Relaxed structures: Lu2AuCu

In Lu2AuCu, a fraction x of the Au atoms was replaced by Pd. Every composition used one cell of 8 atoms with 2 of these sites, and the atoms and the lattice relaxed.

Lu2AuCu (Pmc21), relaxed in r2SCAN:
{"group": "Pmc2_1", "cell": {"a": 4.506, "b": 5.396, "c": 6.968}, "sites": [["Au", "2b", 0.5, 0.1072, 0.7142], ["Cu", "2a", 0, 0.3947, 0.6434], ["Lu", "2a", 0, 0.1093, 0.9964], ["Lu", "2b", 0.5, 0.3966, 0.3643]]}

Lu2AuCu (Pmc21), relaxed in HSE06:
{"group": "Pmc2_1", "cell": {"a": 4.584, "b": 5.421, "c": 7.05}, "sites": [["Au", "2b", 0.5, 0.1088, 0.7127], ["Cu", "2a", 0, 0.3932, 0.6459], ["Lu", "2a", 0, 0.104, 0.9949], ["Lu", "2b", 0.5, 0.3965, 0.3647]]}

Lu4PdAuCu2 (Pm), relaxed in PBEsol:
{"group": "Pm", "cell": {"a": 5.344, "b": 4.414, "c": 6.869, "beta": 90.53}, "sites": [["Au", "1b", 0.89, 0.5, 0.7856], ["Cu", "1a", 0.3915, 0, 0.3585], ["Cu", "1a", 0.6065, 0, 0.8563], ["Lu", "1a", 0.1129, 0, 0.0072], ["Lu", "1a", 0.8922, 0, 0.4986], ["Lu", "1b", 0.391, 0.5, 0.6334], ["Lu", "1b", 0.6067, 0.5, 0.1396], ["Pd", "1b", 0.1092, 0.5, 0.2842]]}

Lu4PdAuCu2 (Pm), relaxed in HSE06:
{"group": "Pm", "cell": {"a": 5.389, "b": 4.554, "c": 6.998, "beta": 90.56}, "sites": [["Au", "1b", 0.8894, 0.5, 0.7868], ["Cu", "1a", 0.393, 0, 0.3554], ["Cu", "1a", 0.6072, 0, 0.8535], ["Lu", "1a", 0.1061, 0, 0.0093], ["Lu", "1a", 0.8982, 0, 0.5021], ["Lu", "1b", 0.3917, 0.5, 0.6319], ["Lu", "1b", 0.6058, 0.5, 0.1387], ["Pd", "1b", 0.1085, 0.5, 0.2856]]}

Lu2PdCu (Pmc21), relaxed in PBEsol:
{"group": "Pmc2_1", "cell": {"a": 4.396, "b": 5.331, "c": 6.771}, "sites": [["Cu", "2a", 0, 0.3918, 0.6426], ["Lu", "2a", 0, 0.1083, 0.997], ["Lu", "2b", 0.5, 0.3904, 0.3626], ["Pd", "2b", 0.5, 0.1092, 0.7161]]}

Lu2PdCu (Pmc21), relaxed in HSE06:
{"group": "Pmc2_1", "cell": {"a": 4.525, "b": 5.402, "c": 6.881}, "sites": [["Cu", "2a", 0, 0.3932, 0.6448], ["Lu", "2a", 0, 0.1031, 0.9948], ["Lu", "2b", 0.5, 0.3907, 0.3636], ["Pd", "2b", 0.5, 0.1098, 0.7151]]}
